Relaxed structures: AlSb

In AlSb, every Al atom was replaced by Ga or In. Each began in the structure of AlSb, and the atoms and the lattice relaxed within its symmetry.

AlSb (P63mc), relaxed in revTPSS (VASP):
{"group": "P6_3mc", "cell": {"a": 4.359, "c": 7.171}, "sites": [["Al", "2b", "1/3", "2/3", 0.0005], ["Sb", "2b", "1/3", "2/3", 0.3746]]}

GaSb (P63mc), relaxed in revTPSS (VASP):
{"group": "P6_3mc", "cell": {"a": 4.318, "c": 7.109}, "sites": [["Ga", "2b", "1/3", "2/3", 0.0004], ["Sb", "2b", "1/3", "2/3", 0.3746]]}

GaSb (P63mc), held on the lattice of AlSb, relaxed in r2SCAN (VASP):
{"group": "P6_3mc", "cell": {"a": 4.359, "c": 7.184}, "sites": [["Ga", "2b", "1/3", "2/3", 0.0005], ["Sb", "2b", "1/3", "2/3", 0.3746]]}

GaSb (P63mc), held on the lattice of AlSb, relaxed in PBEsol (VASP):
{"group": "P6_3mc", "cell": {"a": 4.349, "c": 7.16}, "sites": [["Ga", "2b", "1/3", "2/3", 0.0005], ["Sb", "2b", "1/3", "2/3", 0.3746]]}

GaSb (P63mc), held on the lattice of AlSb, relaxed in revTPSS (VASP):
{"group": "P6_3mc", "cell": {"a": 4.359, "c": 7.171}, "sites": [["Ga", "2b", "1/3", "2/3", 0.0004], ["Sb", "2b", "1/3", "2/3", 0.3747]]}

GaSb (P63mc), held on the lattice of AlSb, relaxed in AM05 (SIESTA):
{"group": "P6_3mc", "cell": {"a": 4.368, "c": 7.182}, "sites": [["Ga", "2b", "1/3", "2/3", 0.0004], ["Sb", "2b", "1/3", "2/3", 0.3747]]}
